Relaxed structures: BaPbTi2O6

In BaPbTi2O6, one Ti atom in 6 was replaced by V, Zr or In. All runs used one cell of 30 atoms, in which the atoms and the lattice relaxed.

V substituting for Ti in BaPbTi2O6 (I4mm), 1 in 6, spin-polarized, relaxed in PBEsol (VASP):
30
Lattice="0 -3.9224 3.9224 0 -3.9232 -3.9232 12.2851 0.0004 3.9228" pbc="T T T"
O 2.108 -3.897 -1.923
O 2.108 -5.846 0.025
Pb 0.465 -3.923 0
Ba 4.29 -3.923 0
Pb 8.667 -3.923 0
O 2.108 -2 -0.026
O 2.108 -3.948 1.923
O 10.307 -3.923 1.924
O 0.07 -5.884 1.961
V 2.327 -5.884 1.961
O 4.049 -5.884 1.961
Ti 6.458 -5.884 1.961
O 8.251 -5.884 1.961
Ti 10.542 -5.884 1.961
O 6.177 -3.932 2
O 0.075 -1.961 1.961
Ti 2.313 -1.961 1.961
O 4.125 -1.961 1.961
Ti 6.412 -1.961 1.961
O 8.219 -1.961 1.961
Ti 10.545 -1.961 1.961
O 10.307 -5.921 3.922
O 6.177 -5.845 3.913
Ba 0.241 -3.922 3.922
Pb 4.542 -3.922 3.922
Ba 8.421 -3.922 3.922
O 6.177 -2 3.932
O 10.307 -1.924 3.923
O 6.177 -3.913 5.845
O 10.307 -3.922 5.921

Zr substituting for Ti in BaPbTi2O6 (I4mm), 1 in 6, relaxed in PBEsol (VASP):
30
Lattice="0 -3.9758 3.9758 0 -3.9627 -3.9627 12.3496 -0.0065 3.9692" pbc="T T T"
O 2.073 -4.032 -1.934
O 2.073 -5.91 -0.056
Pb 0.412 -3.969 0.007
Ba 4.409 -3.969 0.007
Pb 8.688 -3.969 0.007
O 2.073 -2.029 0.07
O 10.327 -3.964 1.949
O 2.073 -3.906 1.947
O 0.009 -5.957 1.994
Zr 2.318 -5.957 1.994
O 4.314 -5.957 1.994
Ti 6.454 -5.957 1.994
O 8.275 -5.957 1.994
Ti 10.536 -5.957 1.994
O 12.319 -5.957 1.994
O 6.271 -3.963 2.032
Ti 2.379 -1.988 1.988
O 4.192 -1.988 1.988
Ti 6.489 -1.988 1.988
O 8.295 -1.988 1.988
Ti 10.528 -1.988 1.988
O 10.327 -6.002 3.987
O 6.271 -5.919 3.989
Ba 0.161 -3.976 3.976
Pb 4.669 -3.976 3.976
Ba 8.459 -3.976 3.976
O 6.271 -2.032 3.963
O 10.327 -1.949 3.964
O 6.271 -3.989 5.919
O 10.327 -3.987 6.002

In substituting for Ti in BaPbTi2O6 (I4mm), 1 in 6, relaxed in PBEsol (VASP):
30
Lattice="0 -3.9694 3.9694 0 -3.937 -3.937 12.6007 -0.0162 3.9532" pbc="T T T"
O 2.075 -4.041 -1.9
O 2.075 -5.869 -0.072
Pb 0.607 -3.953 0.016
Ba 4.518 -3.953 0.016
Pb 8.885 -3.953 0.016
O 2.075 -2.037 0.104
O 10.486 -3.956 1.942
O 2.075 -3.865 1.932
In 2.414 -5.938 2.001
O 4.515 -5.938 2.001
Ti 6.566 -5.938 2.001
O 8.407 -5.938 2.001
Ti 10.719 -5.938 2.001
O 12.495 -5.938 2.001
O 6.412 -3.942 2.037
Ti 2.478 -1.985 1.985
O 4.286 -1.985 1.985
Ti 6.654 -1.985 1.985
O 8.452 -1.985 1.985
Ti 10.735 -1.985 1.985
O 12.532 -1.985 1.985
O 6.412 -2.037 3.942
O 10.486 -5.997 3.983
O 6.412 -5.902 3.997
Ba 0.192 -3.969 3.969
Pb 4.834 -3.969 3.969
Ba 8.622 -3.969 3.969
O 10.486 -1.942 3.956
O 6.412 -3.997 5.902
O 10.486 -3.983 5.997
